Trigonal Li6In5Sn from first principles

This crystal was derived from Li6In5Ga (P3m1; itself made from LiIn by substitution) by replacing Ga by Sn.

VASP relaxed the cell in PBE, with PBE PAW potentials (Li_sv, In_d, Sn_d), a 520 eV cutoff, Gaussian smearing of 0.1 eV. That geometry also served for r2SCAN+D3(BJ) (VASP). A copy was also relaxed with the machine-learned potential SevenNet-0.

Computing times, on virtual CPUs of a shared server
Method | k-points | One run
PBE (VASP) | 8×8×3 | 3.9 min on 1 CPU
r2SCAN+D3(BJ) (VASP) | 8×8×3 | 6.3 min on 2 CPUs
SevenNet-0 | n/a | under 1 s on 1 CPU
One run is the wall time to compute the 12-atom cell from scratch, at fixed geometry with those k-points, plus any analysis of its bands, orbitals and charges, which differs between methods.

A machine-learned potential finds that this structure, once disturbed, distorts and gains at least 46 meV per atom. The density of states is a broadened average over interpolated bands, and can be 20% or more from the value at the Fermi level itself.

Method | Formation energy (eV/atom) | Volume per atom (Å³) | Density of states within 0.4 eV of E_F (states/eV per atom)
PBE | −0.243 | 21.15 | 0.34
SevenNet-0 | −0.278 | 20.91 | n/a
r2SCAN+D3(BJ) | n/a | n/a | 0.30

It has no band gap in PBE.

At 0 K, SevenNet-0 finds almost no stiffness against one strain.

data_Li6In5Sn
_symmetry_space_group_name_H-M 'P3m1'
_symmetry_Int_Tables_number 156
_cell_length_a 4.969
_cell_length_b 4.969
_cell_length_c 11.87
_cell_angle_alpha 90
_cell_angle_beta 90
_cell_angle_gamma 120
loop_
_atom_site_label
_atom_site_fract_x
_atom_site_fract_y
_atom_site_fract_z
Li1 0.3333 0.6667 0.8305
Li2 0 0 0.7486
Li3 0 0 0.5034
Li4 0.6667 0.3333 0.4171
Li5 0.6667 0.3333 0.1689
Li6 0.3333 0.6667 0.0817
Sn1 0 0 0.9973
In1 0.6667 0.3333 0.9173
In2 0.6667 0.3333 0.6662
In3 0.3333 0.6667 0.5833
In4 0.3333 0.6667 0.3312
In5 0 0 0.2544